Crystal record: PdPt3Si4 (P-1)

PdPt3Si4 was derived from PtSi (Pnma) by replacing 25% of the Pt by Pd in an ordered pattern, then rearranging the Pd and Pt atoms into a pattern of space group P-1.

The geometry is from r2SCAN (our DFT code, 500 eV cutoff) under symmetry constraints. Single-point runs followed with the hybrid HISS (our DFT code). Values from PBEsol (our DFT code) and the machine-learned potential PET-OMat-S follow a separate relaxation.

Computing times, on virtual CPUs of a shared AMD EPYC server
Method | k-points | One run
r2SCAN (our DFT code) | 6×6×6 | 2.5 min on 2 CPUs
r2SCAN (VASP) | 6×6×6 | not given
PBEsol (our DFT code) | 6×6×6 | 97 s on 2 CPUs
rMS-RPBEl (VASP) | 6×6×6 | not given
HISS (our DFT code) | 6×6×6 | 2 min on 12 CPUs
HSE06 (our DFT code) | 6×6×6 | 1.8 min on 12 CPUs
PET-OMat-S | n/a | under 1 s on 1 CPU
One run is the wall time to compute the 16-atom cell from scratch, at fixed geometry with those k-points, plus any analysis of its bands, orbitals and charges, which differs between methods.

HISS tends to make a metal's bands too wide and its moments too large, so a GGA is often nearer to measurement. HISS is a doubly range-separated hybrid on PBE, with exact exchange only at middle range. The density of states is a broadened average over interpolated bands, and can be 20% or more from the value at the Fermi level itself. The k-mesh alone can make changes of about 3% in the density of states, so its trend here is hardly resolved.

The crystal is triclinic, P-1 (No. 2), with a = 6.644 Å, b = 6.652 Å, c = 6.965 Å, α = 106.0°, β = 106.1°, γ = 114.8°. Its sites are Si 2i (0.576, 0.753, 0.083), 2i (0.078, 0.254, 0.079), 2i (0.494, 0.176, 0.418), 2i (0.005, 0.329, 0.579); Pd 2i (0.717, 0.219, 0.189); Pt 2i (0.220, 0.726, 0.195), 2i (0.024, 0.032, 0.306), 2i (0.528, 0.526, 0.305).

Property | Method and value
Formation energy (eV/atom) | r2SCAN gives −0.656, PBEsol gives −0.716, PET-OMat-S gives −0.638
Volume per atom (Å³) | r2SCAN gives 14.99, PBEsol gives 14.80, PET-OMat-S gives 15.26
Bulk modulus (GPa) | PET-OMat-S gives 168
Density of states within 0.4 eV of E_F (states/eV per atom) | r2SCAN gives 0.23, PBEsol gives 0.24, HISS gives 0.19

It has no band gap in r2SCAN. It has none in HISS or HSE06 either.

At 0 K, PET-OMat-S finds no imaginary vibration in a supercell of 64 atoms.